Relaxed structures: SnSi9C2

One point defect at a time was put into SnSi9C2: C vacancy (next to 4 Si); H interstitial. The perfect cell has 36 atoms. Its lattice was held, and the atoms relaxed.

A neutral C vacancy (next to 4 Si) in SnSi9C2 (Cm), 36-atom cell, relaxed in PBEsol (VASP):
35
Lattice="-6.1138 -5.383 -0.0389 -6.1138 5.383 -0.0389 4.3857 0 -9.3679" pbc="T T T"
Si -0.268 3.589 -8.886
Si 0.026 0.083 -8.703
Si -6.087 1.711 -8.742
Si -2.295 -3.751 -8.491
Si -2.295 0.163 -8.491
Si -2.673 2.285 -7.319
Si -2.673 4.892 -7.319
Si -2.783 -1.794 -7.186
Si -5.096 -1.794 -6.964
Si -4.879 1.822 -6.777
Si 1.235 -0.028 -6.738
Sn -5.591 -3.555 -5.143
Si -8.151 -0.039 -5.058
Sn -5.591 -0.034 -5.143
Sn -5.634 3.589 -5.103
Si -2.022 -1.794 -4.954
Si -2.037 1.833 -5.019
Si -2.6 -3.613 -3.666
Si -2.6 0.025 -3.666
Si -2.641 3.589 -3.604
C -4.452 -3.554 -3.255
C -4.452 -0.034 -3.255
C -4.529 3.589 -3.22
Si -4.897 -1.794 -2.394
Si -10.968 0.053 -2.43
Si -4.854 1.742 -2.391
Si -1.066 0.232 -1.778
Si -7.18 1.562 -1.817
Si -7.237 -1.794 -1.737
C -7.606 -3.516 -0.799
C -7.606 -0.073 -0.799
Si -9.534 -0.062 -0.554
Si -3.421 1.856 -0.515
Si -7.342 3.589 -0.474
Si -3.609 -1.794 -0.424

A neutral H interstitial in SnSi9C2 (Cm), 36-atom cell, relaxed in PBEsol (VASP):
37
Lattice="-6.1138 -5.383 -0.0389 -6.1138 5.383 -0.0389 4.3857 0 -9.3679" pbc="T T T"
Si -6.028 -1.754 -8.875
Si 0.003 -3.533 -8.781
Si -0.006 0.027 -8.805
Si -2.311 -3.588 -8.574
Si -2.323 0.113 -8.585
Si -2.251 3.636 -8.582
Si -2.803 -1.741 -7.278
Si -8.828 0.018 -7.175
Si -2.741 1.861 -7.175
Si -5.037 -1.813 -6.813
Si 1.125 0.023 -6.803
Si -5.004 1.846 -6.812
Sn -5.605 0.012 -5.157
Sn -5.654 -3.6 -5.112
Sn -5.668 3.635 -5.141
Si -2.077 -1.749 -5.035
Si -8.104 -0.009 -4.938
Si -2.057 1.801 -4.934
Si -2.605 -3.543 -3.674
Si -2.707 -0.01 -3.627
Si -2.72 3.58 -3.633
C -4.464 -3.611 -3.28
C -4.568 3.616 -3.256
C -4.585 -0.012 -3.238
Si -4.917 -1.853 -2.412
Si -11.036 0.021 -2.443
Si -4.944 1.824 -2.394
Si -7.176 -2.59 -2.212
Si -1.168 -0.05 -1.767
Si -7.274 2.018 -1.776
H -7.359 -0.366 -1.52
C -7.707 0.42 -0.8
C -1.566 1.574 -0.779
C -7.655 3.665 -0.833
Si -3.462 -1.755 -0.566
Si -9.58 0.097 -0.606
Si -3.453 1.788 -0.571
